Relaxed structures: ZrCuSiP

One point defect at a time was put into ZrCuSiP: Si vacancy; P-on-Si antisite; Zr vacancy. The perfect cell has 32 atoms. Its lattice was held, and the atoms relaxed.

A neutral Si vacancy in ZrCuSiP (P4/nmm), 32-atom cell, relaxed in r2SCAN (VASP):
{"group": "I-4m2", "cell": {"a": 7.155, "c": 19.023}, "sites": [["Cu", "2a", 0, 0, 0], ["Cu", "2b", 0, 0, 0.5], ["Cu", "4f", 0, 0.5, 0.5008], ["Cu", "8g", 0.2485, 0.2485, 0.5], ["P", "8i", 0, 0.25, 0.0845], ["P", "8i", 0, 0.2531, 0.5869], ["Si", "2c", 0, 0.5, 0.25], ["Si", "4e", 0, 0, 0.2507], ["Si", "8h", 0.2493, 0.2507, 0.75], ["Zr", "8i", 0, 0.2423, 0.8645], ["Zr", "8i", 0, 0.2503, 0.3647]]}

A neutral P-on-Si antisite in ZrCuSiP (P4/nmm), 32-atom cell, relaxed in r2SCAN (VASP):
{"group": "I-4m2", "cell": {"a": 7.155, "c": 19.023}, "sites": [["Cu", "2a", 0, 0, 0], ["Cu", "2b", 0, 0, 0.5], ["Cu", "4f", 0, 0.5, 0.0004], ["Cu", "8g", 0.2494, 0.2494, 0], ["P", "2d", 0, 0.5, 0.75], ["P", "8i", 0, 0.2488, 0.0851], ["P", "8i", 0, 0.2502, 0.5843], ["Si", "2c", 0, 0.5, 0.25], ["Si", "4e", 0, 0, 0.2504], ["Si", "8h", 0.2476, 0.2524, 0.25], ["Zr", "8i", 0, 0.2496, 0.364], ["Zr", "8i", 0, 0.251, 0.8627]]}

A neutral P-on-Si antisite in ZrCuSiP (P4/nmm), 32-atom cell, relaxed in PBEsol (VASP):
{"group": "I-4m2", "cell": {"a": 7.124, "c": 18.701}, "sites": [["Cu", "2c", 0, 0.5, 0.25], ["Cu", "2d", 0, 0.5, 0.75], ["Cu", "4e", 0, 0, 0.2504], ["Cu", "8h", 0.2494, 0.2506, 0.25], ["P", "2a", 0, 0, 0], ["P", "8i", 0, 0.25, 0.8353], ["P", "8i", 0, 0.2513, 0.3363], ["Si", "2b", 0, 0, 0.5], ["Si", "4f", 0, 0.5, 0.5004], ["Si", "8g", 0.2481, 0.2481, 0.5], ["Zr", "8i", 0, 0.2484, 0.1139], ["Zr", "8i", 0, 0.2503, 0.6151]]}

A neutral Zr vacancy in ZrCuSiP (P4/nmm), 32-atom cell, relaxed in r2SCAN (VASP):
{"group": "I4mm", "cell": {"a": 7.155, "c": 19.023}, "sites": [["Cu", "8d", 0, 0.2483, 0.9996], ["Cu", "8d", 0, 0.2499, 0.5031], ["P", "2a", 0, 0, 0.4184], ["P", "2a", 0, 0, 0.9146], ["P", "4b", 0, 0.5, 0.4164], ["P", "8c", 0.2498, 0.2498, 0.5841], ["Si", "8d", 0, 0.2461, 0.7485], ["Si", "8d", 0, 0.2506, 0.2497], ["Zr", "2a", 0, 0, 0.1319], ["Zr", "4b", 0, 0.5, 0.1334], ["Zr", "8c", 0.2497, 0.2497, 0.8653]]}
